Relaxed structures: MoReS2Se2

In MoReS2Se2, every Mo atom was replaced by Sn, Hf or W. Each began in the structure of MoReS2Se2, and the atoms and the lattice relaxed within its symmetry.

HfReS2Se2 (P3m1), held on the lattice of MoReS2Se2, relaxed in PBE+D3(BJ):
{"group": "P3m1", "cell": {"a": 3.182, "c": 12.427}, "sites": [["Hf", "1a", 0, 0, 0.2614], ["Re", "1c", "2/3", "1/3", 0.7384], ["S", "1a", 0, 0, 0.6179], ["S", "1c", "2/3", "1/3", 0.393], ["Se", "1a", 0, 0, 0.8814], ["Se", "1c", "2/3", "1/3", 0.1079]]}
